Relaxed structures: Zr2TaNb2N5

In Zr2TaNb2N5, every Ta atom was replaced by V, Mo, Ru or Hf. Each began in the structure of Zr2TaNb2N5, and the atoms and the lattice relaxed within its symmetry.

Zr2TaNb2N5 (R3m), unstable to distortion according to a learned potential, relaxed in PBEsol (VASP):
{"group": "R3m", "cell": {"a": 3.14, "c": 38.563}, "sites": [["N", "3a", 0, 0, 0.1994], ["N", "3a", 0, 0, 0.3984], ["N", "3a", 0, 0, 0.6025], ["N", "3a", 0, 0, 0.8005], ["N", "3a", 0, 0, 0.999], ["Nb", "3a", 0, 0, 0.5], ["Nb", "3a", 0, 0, 0.6995], ["Ta", "3a", 0, 0, 0.3007], ["Zr", "3a", 0, 0, 0.0997], ["Zr", "3a", 0, 0, 0.9003]]}
